Relaxed structures: NbN

In NbN, one Nb atom in 18 was replaced by Mo, Sn or Sb. All runs used one cell of 36 atoms, in which the atoms and the lattice relaxed.

NbN (P-6m2), relaxed in vdW-DF2 (VASP):
{"group": "P-6m2", "cell": {"a": 3.02, "c": 2.942}, "sites": [["N", "1c", "1/3", "2/3", 0], ["Nb", "1b", 0, 0, 0.5]]}

Mo substituting for Nb in NbN (P-6m2), 1 in 18, relaxed in r2SCAN (our DFT code):
{"group": "R3m", "cell": {"a": 8.845, "c": 17.233}, "sites": [["Mo", "3a", 0, 0, 0], ["N", "9b", 0.1103, 0.5551, 0.0829], ["N", "9b", 0.1105, 0.221, 0.0824], ["N", "9b", 0.1105, 0.2211, 0.9177], ["N", "9b", 0.1107, 0.5554, 0.9168], ["N", "9b", 0.1109, 0.5555, 0.2501], ["N", "9b", 0.111, 0.222, 0.7501], ["Nb", "3a", 0, 0, 0.1664], ["Nb", "3a", 0, 0, 0.3332], ["Nb", "3a", 0, 0, 0.4998], ["Nb", "3a", 0, 0, 0.6667], ["Nb", "3a", 0, 0, 0.8338], ["Nb", "18c", 0.0003, 0.3324, 0], ["Nb", "18c", 0.0003, 0.3335, 0.5]]}

Mo substituting for Nb in NbN (P-6m2), 1 in 18, relaxed in PBEsol (our DFT code):
{"group": "R3m", "cell": {"a": 8.792, "c": 17.117}, "sites": [["Mo", "3a", 0, 0, 0], ["N", "9b", 0.1103, 0.5551, 0.0829], ["N", "9b", 0.1104, 0.2207, 0.0825], ["N", "9b", 0.1104, 0.2208, 0.9176], ["N", "9b", 0.1107, 0.5553, 0.9168], ["N", "9b", 0.1109, 0.2219, 0.7501], ["N", "9b", 0.111, 0.5555, 0.2501], ["Nb", "3a", 0, 0, 0.1665], ["Nb", "3a", 0, 0, 0.3333], ["Nb", "3a", 0, 0, 0.4998], ["Nb", "3a", 0, 0, 0.6667], ["Nb", "3a", 0, 0, 0.8337], ["Nb", "18c", 0.0002, 0.3324, 0], ["Nb", "18c", 0.0003, 0.3335, 0.5]]}

Mo substituting for Nb in NbN (P-6m2), 1 in 18, relaxed in vdW-DF2 (VASP):
{"group": "R3m", "cell": {"a": 9.048, "c": 17.631}, "sites": [["Mo", "3a", 0, 0, 0], ["N", "9b", 0.1103, 0.5552, 0.0829], ["N", "9b", 0.1107, 0.5554, 0.9168], ["N", "9b", 0.1108, 0.2217, 0.0826], ["N", "9b", 0.1109, 0.2217, 0.9175], ["N", "9b", 0.1109, 0.5554, 0.2501], ["N", "9b", 0.111, 0.222, 0.7501], ["Nb", "3a", 0, 0, 0.1664], ["Nb", "3a", 0, 0, 0.3332], ["Nb", "3a", 0, 0, 0.4999], ["Nb", "3a", 0, 0, 0.6667], ["Nb", "3a", 0, 0, 0.8338], ["Nb", "18c", 0.0004, 0.3335, 0.5], ["Nb", "18c", 0.0004, 0.3326, 0]]}

Mo substituting for Nb in NbN (P-6m2), 1 in 18, relaxed in HSE06 (our DFT code):
{"group": "R3m", "cell": {"a": 8.788, "c": 17.122}, "sites": [["Mo", "3a", 0, 0, 0], ["N", "9b", 0.1103, 0.5551, 0.0829], ["N", "9b", 0.1105, 0.2211, 0.0824], ["N", "9b", 0.1106, 0.2211, 0.9177], ["N", "9b", 0.1108, 0.5554, 0.9168], ["N", "9b", 0.1109, 0.5554, 0.2501], ["N", "9b", 0.111, 0.222, 0.7501], ["Nb", "3a", 0, 0, 0.1663], ["Nb", "3a", 0, 0, 0.3332], ["Nb", "3a", 0, 0, 0.4998], ["Nb", "3a", 0, 0, 0.6667], ["Nb", "3a", 0, 0, 0.8338], ["Nb", "18c", 0.0003, 0.3335, 0.5], ["Nb", "18c", 0.0004, 0.3324, 0]]}

Sn substituting for Nb in NbN (P-6m2), 1 in 18, relaxed in r2SCAN (our DFT code):
{"group": "R3m", "cell": {"a": 8.878, "c": 17.376}, "sites": [["N", "9b", 0.102, 0.551, 0.7565], ["N", "9b", 0.1021, 0.5511, 0.5769], ["N", "9b", 0.1099, 0.5549, 0.9179], ["N", "9b", 0.1103, 0.5552, 0.4157], ["N", "9b", 0.1109, 0.5555, 0.0825], ["N", "9b", 0.111, 0.2221, 0.5839], ["Nb", "3a", 0, 0, 0.1686], ["Nb", "3a", 0, 0, 0.3336], ["Nb", "3a", 0, 0, 0.5], ["Nb", "3a", 0, 0, 0.6663], ["Nb", "3a", 0, 0, 0.8314], ["Nb", "18c", 0, 0.3332, 0], ["Nb", "18c", 0.001, 0.3335, 0.1667], ["Sn", "3a", 0, 0, 0.9999]]}

Sn substituting for Nb in NbN (P-6m2), 1 in 18, relaxed in PBEsol (our DFT code):
{"group": "R3m", "cell": {"a": 8.825, "c": 17.263}, "sites": [["N", "9b", 0.1009, 0.5504, 0.7565], ["N", "9b", 0.1009, 0.5505, 0.5768], ["N", "9b", 0.11, 0.555, 0.9177], ["N", "9b", 0.1103, 0.5552, 0.4159], ["N", "9b", 0.111, 0.222, 0.5838], ["N", "9b", 0.1111, 0.5555, 0.0826], ["Nb", "3a", 0, 0, 0.1685], ["Nb", "3a", 0, 0, 0.3335], ["Nb", "3a", 0, 0, 0.5], ["Nb", "3a", 0, 0, 0.6664], ["Nb", "3a", 0, 0, 0.8316], ["Nb", "18c", 0.0001, 0.3332, 0], ["Nb", "18c", 0.0012, 0.3337, 0.1667], ["Sn", "3a", 0, 0, 0.9999]]}

Sn substituting for Nb in NbN (P-6m2), 1 in 18, relaxed in vdW-DF2 (VASP):
{"group": "R3m", "cell": {"a": 9.092, "c": 17.798}, "sites": [["N", "9b", 0.0989, 0.5494, 0.7577], ["N", "9b", 0.099, 0.5495, 0.5756], ["N", "9b", 0.1097, 0.5549, 0.9181], ["N", "9b", 0.1103, 0.5552, 0.4155], ["N", "9b", 0.111, 0.5555, 0.0824], ["N", "9b", 0.111, 0.222, 0.584], ["Nb", "3a", 0, 0, 0.1687], ["Nb", "3a", 0, 0, 0.3336], ["Nb", "3a", 0, 0, 0.5], ["Nb", "3a", 0, 0, 0.6663], ["Nb", "3a", 0, 0, 0.8313], ["Nb", "18c", 0.0003, 0.3335, 0], ["Nb", "18c", 0.0013, 0.3337, 0.1667], ["Sn", "3a", 0, 0, 0.9998]]}

Sn substituting for Nb in NbN (P-6m2), 1 in 18, relaxed in HSE06 (our DFT code):
{"group": "R3m", "cell": {"a": 8.822, "c": 17.265}, "sites": [["N", "9b", 0.102, 0.551, 0.7564], ["N", "9b", 0.1021, 0.5511, 0.577], ["N", "9b", 0.1098, 0.5549, 0.9178], ["N", "9b", 0.1105, 0.5553, 0.4158], ["N", "9b", 0.1109, 0.5554, 0.0825], ["N", "9b", 0.111, 0.2219, 0.5839], ["Nb", "3a", 0, 0, 0.1685], ["Nb", "3a", 0, 0, 0.3336], ["Nb", "3a", 0, 0, 0.5], ["Nb", "3a", 0, 0, 0.6664], ["Nb", "3a", 0, 0, 0.8315], ["Nb", "18c", 0, 0.333, 0], ["Nb", "18c", 0.001, 0.3335, 0.1667], ["Sn", "3a", 0, 0, 0.9999]]}

Sb substituting for Nb in NbN (P-6m2), 1 in 18, relaxed in r2SCAN (our DFT code):
{"group": "R3m", "cell": {"a": 8.875, "c": 17.408}, "sites": [["N", "9b", 0.1, 0.55, 0.757], ["N", "9b", 0.1001, 0.55, 0.5762], ["N", "9b", 0.1097, 0.5549, 0.9182], ["N", "9b", 0.1105, 0.5553, 0.4155], ["N", "9b", 0.1109, 0.2218, 0.584], ["N", "9b", 0.111, 0.5555, 0.0822], ["Nb", "3a", 0, 0, 0.1686], ["Nb", "3a", 0, 0, 0.3336], ["Nb", "3a", 0, 0, 0.5], ["Nb", "3a", 0, 0, 0.6664], ["Nb", "3a", 0, 0, 0.8314], ["Nb", "18c", 0.0001, 0.3334, 0.6667], ["Nb", "18c", 0.0013, 0.3339, 0.1667], ["Sb", "3a", 0, 0, 0]]}

Sb substituting for Nb in NbN (P-6m2), 1 in 18, relaxed in PBEsol (our DFT code):
{"group": "R3m", "cell": {"a": 8.825, "c": 17.287}, "sites": [["N", "9b", 0.0992, 0.5496, 0.5764], ["N", "9b", 0.0992, 0.5496, 0.7569], ["N", "9b", 0.1098, 0.5549, 0.918], ["N", "9b", 0.1107, 0.2215, 0.5839], ["N", "9b", 0.1107, 0.5554, 0.4157], ["N", "9b", 0.1111, 0.5555, 0.0823], ["Nb", "3a", 0, 0, 0.1684], ["Nb", "3a", 0, 0, 0.3335], ["Nb", "3a", 0, 0, 0.4999], ["Nb", "3a", 0, 0, 0.6665], ["Nb", "3a", 0, 0, 0.8316], ["Nb", "18c", 0.0002, 0.3334, 0.6667], ["Nb", "18c", 0.0014, 0.3341, 0.1667], ["Sb", "3a", 0, 0, 0.0001]]}

Sb substituting for Nb in NbN (P-6m2), 1 in 18, relaxed in vdW-DF2 (VASP):
{"group": "R3m", "cell": {"a": 9.094, "c": 17.816}, "sites": [["N", "9b", 0.0975, 0.5488, 0.5754], ["N", "9b", 0.0975, 0.5488, 0.7578], ["N", "9b", 0.1096, 0.5548, 0.9183], ["N", "9b", 0.1105, 0.5552, 0.4153], ["N", "9b", 0.1109, 0.2217, 0.5842], ["N", "9b", 0.111, 0.5555, 0.0822], ["Nb", "3a", 0, 0, 0.1686], ["Nb", "3a", 0, 0, 0.3336], ["Nb", "3a", 0, 0, 0.5], ["Nb", "3a", 0, 0, 0.6664], ["Nb", "3a", 0, 0, 0.8314], ["Nb", "18c", 0.0002, 0.334, 0], ["Nb", "18c", 0.0015, 0.334, 0.1667], ["Sb", "3a", 0, 0, 0.9999]]}

Sb substituting for Nb in NbN (P-6m2), 1 in 18, relaxed in HSE06 (our DFT code):
{"group": "R3m", "cell": {"a": 8.817, "c": 17.296}, "sites": [["N", "9b", 0.1003, 0.5501, 0.7568], ["N", "9b", 0.1004, 0.5502, 0.5764], ["N", "9b", 0.1098, 0.5549, 0.9182], ["N", "9b", 0.1106, 0.5553, 0.4155], ["N", "9b", 0.1109, 0.2217, 0.5841], ["N", "9b", 0.111, 0.5555, 0.0823], ["Nb", "3a", 0, 0, 0.1685], ["Nb", "3a", 0, 0, 0.3336], ["Nb", "3a", 0, 0, 0.5], ["Nb", "3a", 0, 0, 0.6664], ["Nb", "3a", 0, 0, 0.8315], ["Nb", "18c", 0.0002, 0.3335, 0.6667], ["Nb", "18c", 0.0012, 0.3338, 0.1667], ["Sb", "3a", 0, 0, 0]]}
